Relaxed structures: MoIr3

In MoIr3, one Ir atom in 18 was replaced by Fe or In. All runs used one cell of 24 atoms, in which the atoms and the lattice relaxed.

Fe substituting for Ir in MoIr3 (P63/mmc), 1 in 18, spin-polarized, relaxed in r2SCAN:
24
Lattice="-5.486 0 -4.38 2.7431 4.76 -4.3801 2.7431 -4.76 -4.3801" pbc="T T T"
Ir -1.364 0.801 -9.862
Ir 1.364 0.805 -9.862
Ir -0.008 -1.583 -9.846
Ir -2.743 -3.18 -7.665
Ir -1.365 -0.803 -7.658
Ir 1.36 -0.805 -7.657
Ir 4.114 -0.793 -7.665
Mo -2.743 1.587 -7.665
Ir 0.002 1.574 -7.656
Mo 2.741 1.608 -7.689
Ir -1.37 3.967 -7.665
Mo 0.002 -3.152 -7.641
Ir 1.379 -3.955 -5.468
Mo -2.708 -1.588 -5.476
Fe 0 -1.604 -5.475
Mo 2.708 -1.588 -5.474
Ir -4.122 0.801 -5.468
Ir -1.366 0.793 -5.476
Ir 1.366 0.793 -5.474
Mo 0 3.18 -5.475
Ir 2.752 3.177 -5.484
Ir -1.36 -0.805 -3.293
Ir 1.365 -0.803 -3.292
Ir -0.002 1.574 -3.294

Fe substituting for Ir in MoIr3 (P63/mmc), 1 in 18, spin-polarized, relaxed in PBEsol:
24
Lattice="-5.4583 0 -4.3549 2.7292 4.7316 -4.355 2.7292 -4.7316 -4.355" pbc="T T T"
Ir -0.003 -1.574 -9.795
Ir -1.363 0.787 -9.8
Ir 1.373 0.807 -9.799
Ir -2.729 -3.159 -7.621
Mo 0 -3.13 -7.595
Ir -1.345 -0.799 -7.596
Ir 1.344 -0.799 -7.597
Ir 4.092 -0.786 -7.621
Mo -2.729 1.575 -7.621
Ir 0 1.571 -7.615
Mo 2.729 1.602 -7.647
Ir -1.363 3.945 -7.621
Ir 1.356 -3.925 -5.444
Mo -2.697 -1.578 -5.446
Fe 0 -1.577 -5.444
Mo 2.697 -1.578 -5.442
Ir -4.095 0.787 -5.443
Ir -1.352 0.772 -5.442
Ir 1.352 0.772 -5.445
Mo 0 3.157 -5.444
Ir 2.733 3.158 -5.447
Ir -1.344 -0.799 -3.291
Ir 1.345 -0.799 -3.291
Ir 0 1.571 -3.272

Fe substituting for Ir in MoIr3 (P63/mmc), 1 in 18, spin-polarized, relaxed in HSE06:
24
Lattice="-5.4614 0 -4.3581 2.7308 4.7399 -4.3582 2.7308 -4.7399 -4.3582" pbc="T T T"
Ir -0.013 -1.577 -9.793
Ir -1.353 0.802 -9.814
Ir 1.348 0.798 -9.817
Ir -2.731 -3.167 -7.627
Mo 0.003 -3.141 -7.605
Ir -1.367 -0.801 -7.63
Ir 1.359 -0.803 -7.628
Ir 4.096 -0.792 -7.627
Mo -2.731 1.58 -7.627
Ir 0.003 1.565 -7.618
Mo 2.728 1.598 -7.649
Ir -1.365 3.948 -7.627
Ir 2.744 3.163 -5.461
Ir 1.382 -3.942 -5.437
Mo -2.698 -1.582 -5.448
Fe 0 -1.598 -5.448
Mo 2.698 -1.582 -5.447
Ir -4.108 0.802 -5.44
Ir -1.367 0.8 -5.45
Ir 1.367 0.8 -5.446
Mo 0 3.168 -5.448
Ir -1.359 -0.803 -3.267
Ir 1.367 -0.801 -3.266
Ir -0.003 1.565 -3.278

In substituting for Ir in MoIr3 (P63/mmc), 1 in 18, relaxed in r2SCAN:
24
Lattice="-5.5321 0 -4.4216 2.7654 4.7779 -4.4209 2.7654 -4.7779 -4.4209" pbc="T T T"
Ir -1.362 0.805 -9.952
Ir 1.35 0.8 -9.955
Ir -0.022 -1.58 -9.936
Mo 0.007 -3.217 -7.809
Ir -1.414 -0.813 -7.776
Ir 1.404 -0.807 -7.779
Ir -2.767 -3.19 -7.737
Ir 4.157 -0.796 -7.745
Mo -2.767 1.589 -7.737
Ir 0.005 1.574 -7.739
Mo 2.757 1.561 -7.665
Ir -1.392 3.982 -7.729
Ir 1.414 -3.978 -5.519
Mo -2.819 -1.608 -5.514
Mo 2.818 -1.608 -5.539
In -0.001 -1.547 -5.526
Ir -4.172 0.805 -5.522
Ir -1.408 0.842 -5.535
Ir 1.407 0.842 -5.518
Mo -0.001 3.192 -5.526
Ir 2.786 3.198 -5.538
Ir -1.405 -0.807 -3.273
Ir 1.413 -0.813 -3.277
Ir -0.007 1.574 -3.313

In substituting for Ir in MoIr3 (P63/mmc), 1 in 18, relaxed in PBEsol:
24
Lattice="-5.5079 0 -4.4028 2.7532 4.7589 -4.4019 2.7532 -4.7589 -4.4019" pbc="T T T"
Ir -0.02 -1.577 -9.894
Ir -1.357 0.802 -9.91
Ir 1.344 0.792 -9.912
Mo 0.006 -3.202 -7.77
Ir -2.755 -3.176 -7.704
Ir -1.407 -0.807 -7.743
Ir 1.397 -0.802 -7.745
Ir 4.138 -0.792 -7.71
Mo -2.755 1.583 -7.704
Ir 0.004 1.57 -7.705
Ir -1.386 3.967 -7.698
Mo 2.746 1.557 -7.638
Ir 1.408 -3.967 -5.495
Mo -2.803 -1.6 -5.49
Mo 2.802 -1.6 -5.515
In -0.001 -1.548 -5.503
Ir -4.152 0.802 -5.498
Ir -1.4 0.837 -5.51
Ir 1.399 0.837 -5.495
Mo -0.001 3.179 -5.503
Ir 2.772 3.182 -5.514
Ir -1.398 -0.802 -3.26
Ir 1.406 -0.807 -3.263
Ir -0.006 1.57 -3.3

In substituting for Ir in MoIr3 (P63/mmc), 1 in 18, relaxed in HSE06:
24
Lattice="-5.5039 0 -4.3976 2.7515 4.7514 -4.397 2.7515 -4.7514 -4.397" pbc="T T T"
Ir -0.025 -1.571 -9.878
Ir -1.35 0.803 -9.897
Ir 1.341 0.797 -9.899
Mo 0.01 -3.201 -7.771
Ir -2.752 -3.172 -7.695
Ir -1.409 -0.812 -7.734
Ir 1.399 -0.805 -7.738
Ir 4.135 -0.792 -7.704
Mo -2.752 1.579 -7.695
Ir 0.007 1.568 -7.701
Ir -1.385 3.959 -7.686
Mo 2.741 1.551 -7.619
Ir 1.41 -3.955 -5.491
Mo -2.806 -1.602 -5.486
Mo 2.806 -1.602 -5.507
In 0 -1.534 -5.497
Ir -4.154 0.803 -5.494
Ir -1.406 0.838 -5.504
Ir 1.405 0.838 -5.489
Mo 0 3.178 -5.497
Ir 2.776 3.181 -5.512
Ir -1.4 -0.805 -3.255
Ir 1.409 -0.812 -3.259
Ir -0.008 1.568 -3.292
